Relaxed structures: AuCu4Sn3

One point defect at a time was put into AuCu4Sn3: Sn vacancy (site 1 of 3); Sn-on-Au antisite. The perfect cell has 32 atoms. Its lattice was held, and the atoms relaxed.

AuCu4Sn3 (Pmm2), relaxed in r2SCAN+SOC:
{"group": "Pmm2", "cell": {"a": 4.163, "b": 5.001, "c": 6.912}, "sites": [["Au", "1d", 0.5, 0.5, 0.8431], ["Cu", "2g", 0, 0.252, 0.9963], ["Cu", "2h", 0.5, 0.2505, 0.504], ["Sn", "1a", 0, 0, 0.6616], ["Sn", "1b", 0, 0.5, 0.3401], ["Sn", "1c", 0.5, 0, 0.1545]]}

A neutral Sn vacancy (site 1 of 3) in AuCu4Sn3 (Pmm2), 32-atom cell, relaxed in r2SCAN:
{"group": "Fmm2", "cell": {"a": 10.012, "b": 16.669, "c": 13.831}, "sites": [["Au", "8c", 0, 0.1195, 0.1661], ["Au", "8c", 0, 0.1323, 0.6793], ["Cu", "8d", 0.1244, 0, 0.7248], ["Cu", "8d", 0.1269, 0, 0.2558], ["Cu", "16e", 0.1223, 0.131, 0.9987], ["Cu", "16e", 0.1254, 0.2394, 0.2524], ["Cu", "16e", 0.1278, 0.121, 0.5082], ["Sn", "4a", 0, 0, 0.4236], ["Sn", "8b", 0.25, 0.25, 0.0856], ["Sn", "8c", 0, 0.2431, 0.4216], ["Sn", "8d", 0.2117, 0, 0.0737], ["Sn", "16e", 0.2293, 0.1212, 0.8261]]}

A neutral Sn vacancy (site 1 of 3) in AuCu4Sn3 (Pmm2), 32-atom cell, relaxed in PBEsol:
{"group": "Fmm2", "cell": {"a": 9.934, "b": 16.574, "c": 13.753}, "sites": [["Au", "8c", 0, 0.1196, 0.1661], ["Au", "8c", 0, 0.134, 0.6797], ["Cu", "8d", 0.1243, 0, 0.7197], ["Cu", "8d", 0.1268, 0, 0.2558], ["Cu", "16e", 0.1219, 0.1324, 0.9979], ["Cu", "16e", 0.1252, 0.2388, 0.2536], ["Cu", "16e", 0.1283, 0.1194, 0.5104], ["Sn", "4a", 0, 0, 0.4232], ["Sn", "8b", 0.25, 0.25, 0.0871], ["Sn", "8c", 0, 0.2406, 0.4224], ["Sn", "8d", 0.2042, 0, 0.0726], ["Sn", "16e", 0.2279, 0.1204, 0.8254]]}

A neutral Sn-on-Au antisite in AuCu4Sn3 (Pmm2), 32-atom cell, relaxed in r2SCAN:
{"group": "Fmm2", "cell": {"a": 10.012, "b": 16.669, "c": 13.831}, "sites": [["Au", "4a", 0, 0, 0.7958], ["Au", "8c", 0, 0.2486, 0.2966], ["Cu", "8d", 0.1243, 0, 0.6243], ["Cu", "8d", 0.1253, 0, 0.1252], ["Cu", "16e", 0.1234, 0.1264, 0.873], ["Cu", "16e", 0.125, 0.2485, 0.1278], ["Cu", "16e", 0.1253, 0.1247, 0.3749], ["Sn", "4a", 0, 0, 0.2954], ["Sn", "8b", 0.25, 0.25, 0.4535], ["Sn", "8c", 0, 0.1254, 0.0439], ["Sn", "8c", 0, 0.1263, 0.5459], ["Sn", "8d", 0.2414, 0, 0.9522], ["Sn", "16e", 0.2466, 0.1247, 0.7057]]}

A neutral Sn-on-Au antisite in AuCu4Sn3 (Pmm2), 32-atom cell, relaxed in PBEsol:
{"group": "Fmm2", "cell": {"a": 9.934, "b": 16.574, "c": 13.753}, "sites": [["Au", "4a", 0, 0, 0.7956], ["Au", "8c", 0, 0.2486, 0.2964], ["Cu", "8d", 0.1243, 0, 0.6246], ["Cu", "8d", 0.1254, 0, 0.1254], ["Cu", "16e", 0.1231, 0.1263, 0.873], ["Cu", "16e", 0.1249, 0.2486, 0.1277], ["Cu", "16e", 0.1252, 0.1249, 0.3747], ["Sn", "4a", 0, 0, 0.2953], ["Sn", "8b", 0.25, 0.25, 0.4532], ["Sn", "8c", 0, 0.1253, 0.0439], ["Sn", "8c", 0, 0.1262, 0.5454], ["Sn", "8d", 0.2415, 0, 0.9523], ["Sn", "16e", 0.2462, 0.1249, 0.7063]]}

A neutral Sn-on-Au antisite in AuCu4Sn3 (Pmm2), 32-atom cell, relaxed in r2SCAN+SOC:
{"group": "Fmm2", "cell": {"a": 10.003, "b": 16.653, "c": 13.824}, "sites": [["Au", "4a", 0, 0, 0.796], ["Au", "8c", 0, 0.2487, 0.2966], ["Cu", "8d", 0.1242, 0, 0.6247], ["Cu", "8d", 0.1253, 0, 0.1251], ["Cu", "16e", 0.1233, 0.1264, 0.8728], ["Cu", "16e", 0.1249, 0.2486, 0.128], ["Cu", "16e", 0.1252, 0.1249, 0.3748], ["Sn", "4a", 0, 0, 0.2952], ["Sn", "8b", 0.25, 0.25, 0.4535], ["Sn", "8c", 0, 0.1255, 0.0438], ["Sn", "8c", 0, 0.1263, 0.5458], ["Sn", "8d", 0.2414, 0, 0.9521], ["Sn", "16e", 0.2467, 0.1247, 0.7058]]}
